Ta2WNi (P4/mmm)

This crystal was built from Ti2WNi (P4/mmm) by replacing Ti by Ta.

Structure relaxed by r2SCAN in our DFT code. Also run on that structure: RPA@r2SCAN (VASP). Relaxed separately: the hybrid HSE06 (our DFT code) and PBEsol (our DFT code).

Computing times, on virtual CPUs of a shared AMD EPYC server
Method | k-points | One run
r2SCAN (our DFT code) | 12×12×6 | 43 s on 1 CPU
r2SCAN (VASP) | 12×12×6 | not given
PBEsol (our DFT code) | 12×12×6 | 32 s on 1 CPU
LAK (VASP) | 12×12×6 | not given
MS0 (VASP) | 12×12×6 | not given
HSEsol (our DFT code) | 10×10×5 | 24 s on 4 CPUs
HSE06 (our DFT code) | 10×10×5 | 23 s on 4 CPUs
RPA@r2SCAN (VASP) | n/a | not given
One run is the wall time to compute the 4-atom cell from scratch, at fixed geometry with those k-points, plus any analysis of its bands, orbitals and charges, which differs between methods. The RPA's time for a cell covers about twenty starts of its program, on the primitive cell and several k-meshes, which count as one run.

The properties listed below are for a state with no moment on Ni. The RPA's numerical error is about 5 meV per atom in a crystal with a clear gap and 15 in one without, or at times three times that, so it doesn't resolve smaller differences. Its formation energies count from magnetic elements whose own energies can be 0.1 to 0.2 eV per atom off. HSE06 tends to make a metal's bands too wide and its moments too large, so a GGA is often nearer to measurement. The density of states is a broadened average over interpolated bands, and can be 20% or more from the value at the Fermi level itself.

The crystal is tetragonal (P4/mmm). Its primitive cell in fractional coordinates:
a, b, c = 3.216, 3.216, 6.04 Å; α, β, γ = 90°, 90°, 90°
Ta 0 0 0.2562
Ta 0 0 0.7438
Ni 0.5 0.5 0.5
W 0.5 0.5 0

Formation energy (eV/atom): r2SCAN gives −0.082, HSE06 gives −0.064, PBEsol gives −0.095, RPA@r2SCAN gives −0.067
Volume per atom (Å³): r2SCAN gives 15.62, HSE06 gives 15.57, PBEsol gives 15.37
Bulk modulus (GPa): HSE06 gives 236, PBEsol gives 238
Density of states at E_F (states/eV per atom): r2SCAN gives 0.89, HSE06 gives 0.62, PBEsol gives 0.94
Shear modulus (GPa): PBEsol gives 67
Debye temperature from elasticity (K): PBEsol gives 273

It has no band gap in r2SCAN, and the states at the Fermi level are mainly Ta d and Ni d. It has none in HSEsol or HSE06 either.

At 0 K, r2SCAN finds no imaginary vibration at the zone centre, though the machine-learned potential SevenNet-l3i5 finds it unstable, with imaginary vibration in a supercell of 16 atoms (down to 69i cm⁻¹).